Relaxed structures: K4HgPAs

In K4HgPAs, one As atom in 4 was replaced by Si or Ge. All runs used one cell of 28 atoms, in which the atoms and the lattice relaxed.

K4HgPAs (R3m), relaxed in PBEsol (GPAW):
{"group": "R3m", "cell": {"a": 5.644, "c": 27.25}, "sites": [["As", "3a", 0, 0, 0.0897], ["Hg", "3a", 0, 0, 0.9984], ["K", "3a", 0, 0, 0.2089], ["K", "3a", 0, 0, 0.3892], ["K", "3a", 0, 0, 0.609], ["K", "3a", 0, 0, 0.794], ["P", "3a", 0, 0, 0.9108]]}

Si substituting for As in K4HgPAs (R3m), 1 in 4, spin-polarized, relaxed in PBEsol (GPAW):
{"group": "R3m", "cell": {"a": 11.302, "c": 27.354}, "sites": [["As", "9b", 0.0005, 0.5003, 0.0896], ["Hg", "3a", 0, 0, 0.9985], ["Hg", "9b", 0.0002, 0.5001, 0.9986], ["K", "3a", 0, 0, 0.2104], ["K", "3a", 0, 0, 0.3884], ["K", "3a", 0, 0, 0.608], ["K", "3a", 0, 0, 0.7936], ["K", "9b", 0.0021, 0.501, 0.6103], ["K", "9b", 0.0036, 0.5018, 0.3875], ["K", "9b", 0.1678, 0.3356, 0.5422], ["K", "9b", 0.1683, 0.3365, 0.1283], ["P", "3a", 0, 0, 0.9101], ["P", "9b", 0.1669, 0.3337, 0.2447], ["Si", "3a", 0, 0, 0.0875]]}

Ge substituting for As in K4HgPAs (R3m), 1 in 4, spin-polarized, relaxed in PBEsol (GPAW):
{"group": "R3m", "cell": {"a": 11.307, "c": 27.394}, "sites": [["As", "9b", 0.0006, 0.5003, 0.5895], ["Ge", "3a", 0, 0, 0.589], ["Hg", "3a", 0, 0, 0.4978], ["Hg", "9b", 0.0002, 0.5001, 0.4986], ["K", "3a", 0, 0, 0.108], ["K", "3a", 0, 0, 0.2934], ["K", "3a", 0, 0, 0.7112], ["K", "3a", 0, 0, 0.888], ["K", "9b", 0.0024, 0.5012, 0.1101], ["K", "9b", 0.0039, 0.5019, 0.8874], ["K", "9b", 0.168, 0.3359, 0.0421], ["K", "9b", 0.169, 0.338, 0.6285], ["P", "3a", 0, 0, 0.4096], ["P", "9b", 0.1669, 0.3339, 0.7448]]}
